Relaxed structures: YCu2Er

In YCu2Er, one Cu atom in 16 was replaced by Li, Zn or Au. All runs used one cell of 32 atoms, in which the atoms and the lattice relaxed.

Li substituting for Cu in YCu2Er (Fm-3m), 1 in 16, spin-polarized, relaxed in PBEsol:
{"group": "F-43m", "cell": {"a": 13.698}, "sites": [["Cu", "4a", 0, 0, 0], ["Cu", "4b", 0, 0, 0.5], ["Cu", "4c", 0.25, 0.25, 0.25], ["Cu", "24f", 0, 0, 0.251], ["Cu", "24g", 0.006, 0.25, 0.75], ["Er", "16e", 0.1223, 0.1223, 0.6223], ["Er", "16e", 0.1259, 0.1259, 0.1259], ["Li", "4d", 0.25, 0.25, 0.75], ["Y", "16e", 0.1217, 0.1217, 0.8782], ["Y", "16e", 0.1256, 0.1256, 0.3744]]}

Zn substituting for Cu in YCu2Er (Fm-3m), 1 in 16, spin-polarized, relaxed in PBEsol (doubtful):
{"group": "F-43m", "cell": {"a": 13.672}, "sites": [["Cu", "4a", 0, 0, 0], ["Cu", "4b", 0, 0, 0.5], ["Cu", "4c", 0.25, 0.25, 0.25], ["Cu", "24f", 0, 0, 0.2503], ["Cu", "24g", 0.0022, 0.25, 0.75], ["Er", "16e", 0.1236, 0.1236, 0.6236], ["Er", "16e", 0.1254, 0.1254, 0.1254], ["Y", "16e", 0.1235, 0.1235, 0.8765], ["Y", "16e", 0.1254, 0.1254, 0.3746], ["Zn", "4d", 0.25, 0.25, 0.75]]}

Au substituting for Cu in YCu2Er (Fm-3m), 1 in 16, spin-polarized, relaxed in PBEsol:
{"group": "F-43m", "cell": {"a": 13.699}, "sites": [["Au", "4d", 0.25, 0.25, 0.75], ["Cu", "4a", 0, 0, 0], ["Cu", "4b", 0, 0, 0.5], ["Cu", "4c", 0.25, 0.25, 0.25], ["Cu", "24f", 0, 0, 0.2502], ["Cu", "24g", 0.0006, 0.25, 0.25], ["Er", "16e", 0.1237, 0.1237, 0.6237], ["Er", "16e", 0.1255, 0.1255, 0.1255], ["Y", "16e", 0.1237, 0.1237, 0.8763], ["Y", "16e", 0.1249, 0.1249, 0.3751]]}
